Tetragonal Sr2Ge3Al5 from first principles

This crystal was derived from Sr2Ga3Al5 (P-4m2) by replacing Ga by Ge.

How was it computed?
r2SCAN: meta-GGA DFT (our DFT code), gave the structure
PBEsol: plane-wave DFT (our DFT code), relaxed for itself
PET-MAD-S 1.6: machine-learned potential, relaxed for itself

Computing times, on virtual CPUs of a shared AMD EPYC server
Method | k-points | One run
r2SCAN (our DFT code) | 7×7×3 | 52 s on 1 CPU
PBEsol (our DFT code) | 7×7×3 | 22 s on 1 CPU
r2SCAN+rVV10 (our DFT code) | 7×7×3 | 29 s on 1 CPU
HSE06 (our DFT code) | 7×7×3 | 76 s on 4 CPUs
HISS (our DFT code) | 7×7×3 | 1.7 min on 4 CPUs
PET-MAD-S 1.6 | n/a | under 1 s on 1 CPU
One run is the wall time to compute the 10-atom cell from scratch, at fixed geometry with those k-points, plus any analysis of its bands, orbitals and charges, which differs between methods.

The resistivity is only the part that phonons cause in a perfect, ordered crystal, by the Boltzmann equation with harmonic phonons and no thermal expansion. In tests, half of 74 compounds measured 1.1 to 2 times r2SCAN's value, or 1.2 to 2.1 times PBEsol's, in part from their defects. A quarter measured more, carbides often several times as much, and a few about a third less than was computed. The mean over directions is the inverse of the mean conductivity, and is near a polycrystal's value.

Where are the atoms?
The crystal is tetragonal, P-4m2 (No. 115), with a = 4.620 Å, c = 10.447 Å. Its sites are Al 1b (1/2, 1/2, 0), 1c (1/2, 1/2, 1/2), 1d (0, 0, 1/2), 2g (1/2, 0, 0.3683); Ge 1a (0, 0, 0), 2g (1/2, 0, 0.1200); Sr 2g (0, 1/2, 0.2523).

What does the calculation predict?
Formation energy (eV/atom): r2SCAN gives −0.245, PBEsol gives −0.246, PET-MAD-S 1.6 gives −0.261
Volume per atom (Å³): r2SCAN gives 22.30, PBEsol gives 21.89, PET-MAD-S 1.6 gives 22.10
Resistivity from phonons at 300 K (mean over directions), in μΩ cm: r2SCAN gives 36.7, PBEsol gives 41.7
Bulk modulus (GPa): PET-MAD-S 1.6 gives 57

It has no band gap in r2SCAN. It has none in HSE06 or HISS either. GAM in the program VASP disagrees on the formation energy, giving 0.231 eV/atom.

What is known of its stability?
At 0 K, r2SCAN finds no imaginary vibration in a supercell of 180 atoms.